Relaxed structures: PtPdSi2

Films of PtPdSi2 with (010) faces were cut to different thicknesses. Each has the bulk's composition, and bare surfaces. Indices refer to the conventional cell of the ordered crystal (P21/m). The in-plane lattice was held at the bulk's, and all atoms relaxed.

The (010) surface of PtPdSi2 (P21/m), 3.6 Å film, relaxed in PBEsol (VASP):
8
Lattice="5.9837 0 0 -0.0135 5.545 0 0 0 14.7752" pbc="T T F"
Si 2.988 1.356 6.102
Si -0.009 4.189 6.102
Pt 1.496 0 7.391
Pt 4.488 0 7.384
Pd 1.489 2.772 7.386
Pd 4.481 2.773 7.389
Si 5.98 1.356 8.673
Si 2.982 4.189 8.673
